DySmFe17 (R3m)

The starting structure is Materials Project mp-1219083.

Method
VASP relaxed the atoms and the lattice in PBE, with PBE PAW potentials (Fe_pv, Sm_3, Dy_3), a 520 eV cutoff, Gaussian smearing of 0.1 eV and 4×4×4 k-points along the computed cell's own vectors. The spins are collinear and spin–orbit coupling is left out, so no moment has an orbital part. An atom's moment is the part within a sphere round it, so the atoms' moments needn't add up to the cell's. In a test, such moments on V to Ni lay typically 0.2 to 0.4 μB from measured ordered moments.

Computing times, on virtual CPUs of a shared Intel Xeon server
Method | k-points | Work | Runs | Total CPU time
PBE (VASP) | 4×4×4 | 1 cell of 19 atoms, relaxed | 2 | 70 min
A total includes any relaxation, mostly from another method's geometry, and further runs for band edges, spin states, other properties or references, whose cells and meshes can differ.

The 4f electrons of Sm are frozen in the core, as in Sm³⁺, so no computed moment includes theirs. By Hund's rules the free ion has 0.71 μB, from spin and orbit together, and a crystal's field can lower that. The 4f electrons of Dy are frozen in the core, as in Dy³⁺, so no computed moment includes theirs. By Hund's rules the free ion has 10 μB, from spin and orbit together, and a crystal's field can lower that. The PBE formation energy is against the pure elements, each relaxed by the same method, and has no fitted corrections. In a test on known compounds, such values lay typically 0.05 eV per atom from measured enthalpies, and over 0.18 in one case of ten. It doesn't show whether the crystal is stable against other compounds.

Results
Property | Method and value
Net spin moment of the 19-atom cell, without the 4f electrons of Sm and Dy | PBE gives 38.78 μB
Formation energy | PBE gives 0.008 eV/atom
Volume | PBE gives 13.55 Å³ per atom

In PBE the state given has antiparallel spins that don't cancel, and no gap or one of under 0.1 eV. Its spins started with sizes of 3 μB on Fe. The crystal was relaxed from a start with parallel spins. No other order was tried, so the true one is left open. The relaxation kept the symmetry of the atoms and their starting spins. Any distortions of under 0.02 Å were then averaged out.

Structure
The crystal is trigonal, R3m (No. 160, hexagonal axes), with a = 8.469 Å, c = 12.437 Å. These and the sites are of the conventional cell, and the computed one has 19 atoms.

Element | Site | Position | Spin moment in PBE, without the 4f electrons of Sm and Dy (μB)
Fe | 9b | 0.0003, 0.5002, 0.1575 | 2.30
Fe | 9b | 0.1663, 0.3326, 0.1756 | 2.29
Fe | 9b | 0.3327, 0.1664, 0.1669 | 2.11
Fe | 18c | 0.0007, 0.2949, 0.0001 | 2.47
Fe | 3a | 0, 0, 0.0966 | 2.66
Fe | 3a | 0, 0, 0.9041 | 2.67
Sm | 3a | 0, 0, 0.6592 | −0.28
Dy | 3a | 0, 0, 0.3398 | −0.44